Relaxed structures: PtNiAl2

Films of PtNiAl2 with (110) faces were cut to different thicknesses. Each has the bulk's composition, and bare surfaces. Indices refer to the conventional cell of the ordered crystal (Pmmm). On the tetragonal axes of the simpler crystal in which Al and Ni aren't told apart, (110) is of the type {110}. The in-plane lattice was held at the bulk's, and all atoms relaxed.

PtNiAl2 (Pmmm), relaxed in PBE (VASP):
{"group": "Pmmm", "cell": {"a": 2.984, "b": 3.021, "c": 5.957}, "sites": [["Al", "2q", 0, 0, 0.269], ["Ni", "1h", 0.5, 0.5, 0.5], ["Pt", "1f", 0.5, 0.5, 0]]}

The (110) surface of PtNiAl2 (Pmmm), 4.2 Å film, relaxed in PBE (VASP):
8
Lattice="5.9572 0 0 0 4.2464 0 0 0 15.1233" pbc="T T F"
Pt 0 0.039 6.459
Al 1.52 2.162 6.502
Al 4.437 2.162 6.502
Ni 2.979 0.039 6.629
Ni 2.979 2.162 8.495
Al 1.52 0.039 8.622
Al 4.437 0.039 8.622
Pt 0 2.162 8.664

The (110) surface of PtNiAl2 (Pmmm), 6.4 Å film, relaxed in PBE (VASP):
12
Lattice="5.9572 0 0 0 4.2464 0 0 0 17.2466" pbc="T T F"
Al 1.559 2.175 6.433
Al 4.399 2.175 6.433
Pt 0 0.051 6.574
Ni 2.979 0.051 6.645
Al 1.568 0.051 8.623
Al 4.39 0.051 8.623
Pt 0 2.175 8.623
Ni 2.979 2.175 8.623
Ni 2.979 0.052 10.602
Pt 0 0.051 10.672
Al 1.559 2.175 10.813
Al 4.399 2.175 10.813

The (110) surface of PtNiAl2 (Pmmm), 8.5 Å film, relaxed in PBE (VASP):
16
Lattice="5.9572 0 0 0 4.2464 0 0 0 19.37" pbc="T T F"
Al 1.547 2.187 6.436
Al 4.41 2.187 6.436
Pt 0 0.064 6.574
Ni 2.979 0.064 6.613
Al 1.583 0.064 8.585
Al 4.374 0.064 8.585
Pt 0 2.188 8.689
Ni 2.979 2.188 8.672
Pt 0 0.064 10.681
Ni 2.979 0.064 10.697
Al 1.583 2.188 10.785
Al 4.374 2.188 10.785
Pt 0 2.188 12.796
Ni 2.979 2.188 12.757
Al 1.547 0.065 12.934
Al 4.41 0.065 12.934

The (110) surface of PtNiAl2 (Pmmm), 10.6 Å film, relaxed in PBE (VASP):
20
Lattice="5.9572 0 0 0 4.2464 0 0 0 21.4933" pbc="T T F"
Al 1.551 2.185 6.435
Al 4.407 2.185 6.435
Pt 0 0.059 6.588
Ni 2.979 0.063 6.619
Al 1.589 0.064 8.598
Al 4.368 0.064 8.598
Ni 2.979 2.186 8.64
Pt 0 2.186 8.706
Pt 0 0.077 10.747
Ni 2.979 0.077 10.747
Al 1.617 2.2 10.747
Al 4.34 2.2 10.747
Pt 0 2.215 12.788
Al 1.589 0.09 12.896
Al 4.368 0.09 12.896
Ni 2.979 2.215 12.854
Pt 0 0.095 14.905
Ni 2.979 0.092 14.875
Al 1.551 2.216 15.058
Al 4.407 2.216 15.058
